Crystal record: AgAuHgSiSe4 (I-4)

AgAuHgSiSe4 was derived from Ag2HgSiTe4 (I-42m; itself made from Cu2CdSiTe4 by substitution) by replacing 50% of the Ag by Au in an ordered pattern, then replacing Te by Se.

LDA: plane-wave DFT (VASP), gave the structure
PBEsol0: hybrid DFT (PySCF), at the LDA geometry
PET-OMAD-S: machine-learned potential, relaxed for itself

Computing times, on virtual CPUs of a shared server
Method | k-points | One run
LDA (VASP) | 5×5×5 | not given
MS2 (GPAW) | 5×5×5 | 5 min on 2 CPUs
PBEsol0 (PySCF) | 3×3×3 | not given
PET-OMAD-S | n/a | under 1 s on 1 CPU
One run is the wall time to compute the 8-atom cell from scratch, at fixed geometry with those k-points, plus any analysis of its bands, orbitals and charges, which differs between methods.

Spin-orbit coupling is left out of the properties listed below, though the crystal holds Hg. A review of the runs doubts the band gap from PBEsol0 (PySCF), as the run may have ended in a false, metastable or unconverged electronic or spin state.

The crystal is tetragonal (I-4). Its primitive cell in POSCAR format:
AgAuHgSiSe4
1.0
-2.9137 2.9137 5.7529
2.9137 -2.9137 5.7529
2.9137 2.9137 -5.7529
Si Au Ag Se Hg
1 1 1 4 1
Direct
0.5 0.5 0
0.75 0.25 0.5
0.25 0.75 0.5
0.843 0.3971 0.9983
0.3988 0.8447 0.0017
0.1553 0.157 0.5541
0.6029 0.6012 0.4459
0 0 0

Si has 4 Se at 2.30 Å; Ag has 4 Se at 2.56 Å; Hg has 4 Se at 2.67 Å.

At 0 K, PET-OMAD-S finds a vibration that is very soft or unstable.

Property | LDA | PBEsol0 | PET-OMAD-S
Band gap (eV) | 0.00 | 0.36 | n/a
Formation energy (eV/atom) | −0.153 | n/a | −0.167
Volume per atom (Å³) | 24.42 | n/a | 25.01

It has no band gap in LDA.